Magnetic moments of Ca2CoAsO6 (C2/m)

The starting structure is that of Sr2FeSbO6 (C2/m), with Fe replaced by Co, Sr replaced by Ca, and Sb replaced by As.

VASP relaxed the atoms and the lattice in PBE+U, with PBE PAW potentials (O, Ca_pv, Co, As), a 520 eV cutoff, Gaussian smearing of 0.05 eV, U = 3.32 eV on Co d and 4×4×3 k-points along the computed cell's own vectors. r2SCAN was run once at that geometry, with no U, from the same starting spins. The spins are collinear and spin–orbit coupling is left out, so no moment has an orbital part. An atom's moment is the part within a sphere round it, so the atoms' moments needn't add up to the cell's. In a test, such moments on V to Ni lay typically 0.2 to 0.4 μB from measured ordered moments. In a test, a search of spin orders like the one below ended with antiparallel spins for three in four known antiferromagnets, and with parallel ones for seven in eight ferromagnets.

Computing times, on virtual CPUs of a shared Intel Xeon server
Method | k-points | Work | Runs | Total CPU time
PBE+U (VASP) | 4×4×3 | 1 cell of 20 atoms, relaxed | 18 | 5.4 h
r2SCAN (VASP) | 4×4×3 | 1 cell of 20 atoms, fixed geometry | 1 | 37 min
A total includes any relaxation, mostly from another method's geometry, and further runs for band edges, spin states, other properties or references, whose cells and meshes can differ.

The PBE+U formation energy is against the pure elements, each relaxed by the same method but with no U on Co. It includes the fitted corrections of Wang et al. (2021) that the Materials Project uses: −0.687 eV for each O and −1.638 eV for each Co. In a test on known compounds, such values lay typically 0.05 eV per atom from measured enthalpies, and over 0.18 in one case of ten. It doesn't show whether the crystal is stable against other compounds.

Net spin moment of the 20-atom cell: PBE+U gives 0.00 μB, r2SCAN gives 0.00 μB
Formation energy: PBE+U gives −2.317 eV/atom
Volume: PBE+U gives 11.00 Å³ per atom

In PBE+U the state given has antiparallel spins that cancel, and a gap at the computed k-points. Its spins started with sizes of 4 μB on Co. The cell was doubled to hold this order. The crystal was first relaxed from a start with parallel spins, and two other patterns of signs were then tried at that geometry. The lower lay 60 meV per atom of Co below the first state, so it was relaxed in its turn and is the one given. The first had parallel spins, with a net moment of 8.00 μB for this cell. An order that wasn't tried may lie lower. The same was done from low starting moments on Co, which ended 43 meV per atom higher, with no moment on Co. The relaxation kept the symmetry of the atoms and their starting spins. Any distortions of under 0.02 Å were then averaged out.

The crystal is monoclinic (C2/m). Its 20-atom cell in JSON:
{"lattice_angstrom": [[0.0, 5.4185, 0.0], [3.2318, 0.0, -4.4204], [-6.0878, 0.0, -4.2381]], "species": ["O", "O", "O", "O", "O", "O", "O", "O", "O", "O", "O", "O", "Ca", "Ca", "Ca", "Ca", "Co", "Co", "As", "As"], "fractional": [[0.0, 0.0798, 0.2513], [0.0, 0.9202, 0.7487], [0.2396, 0.2336, 0.5458], [0.7604, 0.2336, 0.5458], [0.7604, 0.7664, 0.4542], [0.2396, 0.7664, 0.4542], [0.5, 0.5798, 0.7513], [0.5, 0.4202, 0.2487], [0.7396, 0.7336, 0.0458], [0.2604, 0.7336, 0.0458], [0.2604, 0.2664, 0.9542], [0.7396, 0.2664, 0.9542], [0.0, 0.4898, 0.7526], [0.0, 0.5102, 0.2474], [0.5, 0.9898, 0.2526], [0.5, 0.0102, 0.7474], [0.0, 0.0, 0.0], [0.5, 0.5, 0.5], [0.0, 0.0, 0.5], [0.5, 0.5, 0.0]]}

Spin moments in μB, in the same order of atoms:
PBE+U: 0.14 0.14 −0.05 −0.05 −0.05 −0.05 −0.14 −0.14 0.05 0.05 0.05 0.05 0.00 0.00 0.00 0.00 3.04 −3.04 −0.02 0.02
r2SCAN: 0.15 0.15 −0.05 −0.05 −0.05 −0.05 −0.15 −0.15 0.05 0.05 0.05 0.05 0.00 0.00 0.00 0.00 2.98 −2.98 −0.03 0.03